Relaxed structures: AgInSn2

Shear strain was applied to AgInSn2 between [100] and [001]. The strain is the decrease of the right angle between them, in hundredths of a radian. Indices refer to the conventional cell of the ordered crystal (P4/mmm). Only the atoms relaxed in the strained cells.

AgInSn2 (P4/mmm), relaxed in AM05 (VASP):
{"group": "P4/mmm", "cell": {"a": 3.285, "c": 8.721}, "sites": [["Ag", "1a", 0, 0, 0], ["In", "1b", 0, 0, 0.5], ["Sn", "2h", 0.5, 0.5, 0.221]]}

AgInSn2 (P4/mmm), relaxed in TM (VASP):
{"group": "P4/mmm", "cell": {"a": 3.261, "c": 8.721}, "sites": [["Ag", "1a", 0, 0, 0], ["In", "1b", 0, 0, 0.5], ["Sn", "2h", 0.5, 0.5, 0.2212]]}

AgInSn2 (P4/mmm), relaxed in HISS (our DFT code):
{"group": "P4/mmm", "cell": {"a": 3.296, "c": 9.015}, "sites": [["Ag", "1a", 0, 0, 0], ["In", "1b", 0, 0, 0.5], ["Sn", "2h", 0.5, 0.5, 0.22]]}

AgInSn2 (P4/mmm), +2.25% shear strain between [100] and [001], relaxed in r2SCAN (our DFT code):
{"group": "P2/m", "cell": {"a": 3.304, "b": 3.303, "c": 8.925, "beta": 91.29}, "sites": [["Ag", "1a", 0, 0, 0], ["In", "1c", 0, 0, 0.5], ["Sn", "2n", 0.4982, 0.5, 0.2211]]}

AgInSn2 (P4/mmm), +2.25% shear strain between [100] and [001], relaxed in PBEsol (our DFT code):
{"group": "P2/m", "cell": {"a": 3.287, "b": 3.287, "c": 8.727, "beta": 91.29}, "sites": [["Ag", "1a", 0, 0, 0], ["In", "1c", 0, 0, 0.5], ["Sn", "2n", 0.4999, 0.5, 0.2206]]}

AgInSn2 (P4/mmm), +2.25% shear strain between [100] and [001], relaxed in AM05 (VASP):
{"group": "P2/m", "cell": {"a": 3.285, "b": 3.285, "c": 8.724, "beta": 91.29}, "sites": [["Ag", "1a", 0, 0, 0], ["In", "1c", 0, 0, 0.5], ["Sn", "2n", 0.499, 0.5, 0.221]]}

AgInSn2 (P4/mmm), +2.25% shear strain between [100] and [001], relaxed in r2SCAN+SOC (our DFT code):
{"group": "P2/m", "cell": {"a": 3.306, "b": 3.306, "c": 8.897, "beta": 91.29}, "sites": [["Ag", "1a", 0, 0, 0], ["In", "1c", 0, 0, 0.5], ["Sn", "2n", 0.4967, 0.5, 0.2214]]}

AgInSn2 (P4/mmm), +2.25% shear strain between [100] and [001], relaxed in TM (VASP):
{"group": "P2/m", "cell": {"a": 3.262, "b": 3.262, "c": 8.701, "beta": 91.29}, "sites": [["Ag", "1a", 0, 0, 0], ["In", "1c", 0, 0, 0.5], ["Sn", "2n", 0.4903, 0.5, 0.7755]]}

AgInSn2 (P4/mmm), +2.25% shear strain between [100] and [001], relaxed in HSE06 (our DFT code):
{"group": "P2/m", "cell": {"a": 3.325, "b": 3.324, "c": 8.937, "beta": 91.29}, "sites": [["Ag", "1a", 0, 0, 0], ["In", "1c", 0, 0, 0.5], ["Sn", "2n", 0.4911, 0.5, 0.7812]]}

AgInSn2 (P4/mmm), +2.25% shear strain between [100] and [001], relaxed in HISS (our DFT code):
{"group": "P2/m", "cell": {"a": 3.298, "b": 3.298, "c": 9.006, "beta": 91.29}, "sites": [["Ag", "1a", 0, 0, 0], ["In", "1c", 0, 0, 0.5], ["Sn", "2n", 0.4911, 0.5, 0.7802]]}

AgInSn2 (P4/mmm), +4.5% shear strain between [100] and [001], relaxed in r2SCAN (our DFT code):
{"group": "P2/m", "cell": {"a": 3.304, "b": 3.303, "c": 8.927, "beta": 92.58}, "sites": [["Ag", "1a", 0, 0, 0], ["In", "1c", 0, 0, 0.5], ["Sn", "2n", 0.4973, 0.5, 0.7788]]}

AgInSn2 (P4/mmm), +4.5% shear strain between [100] and [001], relaxed in PBEsol (our DFT code):
{"group": "P2/m", "cell": {"a": 3.288, "b": 3.287, "c": 8.729, "beta": 92.58}, "sites": [["Ag", "1a", 0, 0, 0], ["In", "1c", 0, 0, 0.5], ["Sn", "2n", 0.4969, 0.5, 0.7795]]}

AgInSn2 (P4/mmm), +4.5% shear strain between [100] and [001], relaxed in AM05 (VASP):
{"group": "P2/m", "cell": {"a": 3.286, "b": 3.285, "c": 8.725, "beta": 92.58}, "sites": [["Ag", "1a", 0, 0, 0], ["In", "1c", 0, 0, 0.5], ["Sn", "2n", 0.4972, 0.5, 0.7791]]}

AgInSn2 (P4/mmm), +4.5% shear strain between [100] and [001], relaxed in r2SCAN+SOC (our DFT code):
{"group": "P2/m", "cell": {"a": 3.307, "b": 3.306, "c": 8.899, "beta": 92.58}, "sites": [["Ag", "1a", 0, 0, 0], ["In", "1c", 0, 0, 0.5], ["Sn", "2n", 0.4995, 0.5, 0.7787]]}

AgInSn2 (P4/mmm), +4.5% shear strain between [100] and [001], relaxed in TM (VASP):
{"group": "P2/m", "cell": {"a": 3.263, "b": 3.262, "c": 8.703, "beta": 92.58}, "sites": [["Ag", "1a", 0, 0, 0], ["In", "1c", 0, 0, 0.5], ["Sn", "2n", 0.4952, 0.5, 0.7762]]}

AgInSn2 (P4/mmm), +4.5% shear strain between [100] and [001], relaxed in HSE06 (our DFT code):
{"group": "P2/m", "cell": {"a": 3.325, "b": 3.324, "c": 8.939, "beta": 92.58}, "sites": [["Ag", "1a", 0, 0, 0], ["In", "1c", 0, 0, 0.5], ["Sn", "2n", 0.4805, 0.5, 0.7809]]}

AgInSn2 (P4/mmm), +4.5% shear strain between [100] and [001], relaxed in HISS (our DFT code):
{"group": "P2/m", "cell": {"a": 3.299, "b": 3.298, "c": 9.008, "beta": 92.58}, "sites": [["Ag", "1a", 0, 0, 0], ["In", "1c", 0, 0, 0.5], ["Sn", "2n", 0.48, 0.5, 0.7797]]}

AgInSn2 (P4/mmm), +6.75% shear strain between [100] and [001], relaxed in r2SCAN (our DFT code):
{"group": "P2/m", "cell": {"a": 3.305, "b": 3.303, "c": 8.929, "beta": 93.87}, "sites": [["Ag", "1a", 0, 0, 0], ["In", "1c", 0, 0, 0.5], ["Sn", "2n", 0.4888, 0.5, 0.779]]}

AgInSn2 (P4/mmm), +6.75% shear strain between [100] and [001], relaxed in PBEsol (our DFT code):
{"group": "P2/m", "cell": {"a": 3.289, "b": 3.287, "c": 8.731, "beta": 93.87}, "sites": [["Ag", "1a", 0, 0, 0], ["In", "1c", 0, 0, 0.5], ["Sn", "2n", 0.4924, 0.5, 0.7797]]}

AgInSn2 (P4/mmm), +6.75% shear strain between [100] and [001], relaxed in AM05 (VASP):
{"group": "P2/m", "cell": {"a": 3.287, "b": 3.285, "c": 8.728, "beta": 93.87}, "sites": [["Ag", "1a", 0, 0, 0], ["In", "1c", 0, 0, 0.5], ["Sn", "2n", 0.4925, 0.5, 0.7794]]}

AgInSn2 (P4/mmm), +6.75% shear strain between [100] and [001], relaxed in r2SCAN+SOC (our DFT code):
{"group": "P2/m", "cell": {"a": 3.308, "b": 3.306, "c": 8.901, "beta": 93.87}, "sites": [["Ag", "1a", 0, 0, 0], ["In", "1c", 0, 0, 0.5], ["Sn", "2n", 0.4908, 0.5, 0.779]]}

AgInSn2 (P4/mmm), +6.75% shear strain between [100] and [001], relaxed in TM (VASP):
{"group": "P2/m", "cell": {"a": 3.264, "b": 3.262, "c": 8.706, "beta": 93.87}, "sites": [["Ag", "1a", 0, 0, 0], ["In", "1c", 0, 0, 0.5], ["Sn", "2n", 0.4868, 0.5, 0.7764]]}

AgInSn2 (P4/mmm), +6.75% shear strain between [100] and [001], relaxed in HSE06 (our DFT code):
{"group": "P2/m", "cell": {"a": 3.326, "b": 3.324, "c": 8.942, "beta": 93.87}, "sites": [["Ag", "1a", 0, 0, 0], ["In", "1c", 0, 0, 0.5], ["Sn", "2n", 0.4749, 0.5, 0.7807]]}

AgInSn2 (P4/mmm), +6.75% shear strain between [100] and [001], relaxed in HISS (our DFT code):
{"group": "P2/m", "cell": {"a": 3.3, "b": 3.298, "c": 9.011, "beta": 93.87}, "sites": [["Ag", "1a", 0, 0, 0], ["In", "1c", 0, 0, 0.5], ["Sn", "2n", 0.4722, 0.5, 0.7794]]}
